Relaxed structures: FeSi

Films of FeSi with (001) faces were cut to different thicknesses. Each has the bulk's composition, and bare surfaces. The in-plane lattice was held at the bulk's, and all atoms relaxed.

The (001) surface of FeSi (P213), 11.1 Å film, spin-polarized, relaxed in r2SCAN (VASP):
20
Lattice="4.4046 0 0 0 4.4046 0 0 0 22.8428" pbc="T T F"
Fe 2.835 0.528 6.535
Si 3.837 2.749 6.524
Si 0.667 0.717 7.302
Fe 1.638 2.871 7.434
Fe 3.781 3.818 8.682
Si 2.863 1.568 8.844
Si 1.506 3.744 9.622
Fe 0.602 1.609 9.662
Fe 2.816 0.619 10.945
Si 3.739 2.903 11.033
Si 0.666 0.7 11.81
Fe 1.588 2.821 11.898
Si 2.898 1.542 13.221
Fe 3.802 3.811 13.18
Si 1.542 3.77 13.999
Fe 0.624 1.616 14.16
Fe 2.766 0.669 15.409
Si 3.738 2.92 15.541
Si 0.568 0.547 16.319
Fe 1.57 2.73 16.308

The (001) surface of FeSi (P213), 11.1 Å film, spin-polarized, relaxed in PBEsol (VASP) (doubtful):
20
Lattice="4.406 0 0 0 4.406 0 0 0 22.8428" pbc="T T F"
Si 3.715 2.744 6.648
Fe 2.854 0.547 6.718
Si 0.67 0.709 7.293
Fe 1.541 2.842 7.497
Fe 3.796 3.836 8.741
Si 2.883 1.585 8.853
Si 1.503 3.734 9.605
Fe 0.605 1.612 9.717
Fe 2.812 0.615 10.926
Si 3.708 2.908 11.028
Si 0.698 0.705 11.815
Fe 1.594 2.818 11.917
Fe 3.801 3.815 13.126
Si 2.903 1.531 13.238
Si 1.523 3.788 13.99
Fe 0.61 1.633 14.101
Fe 2.865 0.639 15.346
Si 3.736 2.912 15.55
Fe 1.552 2.75 16.125
Si 0.691 0.541 16.195
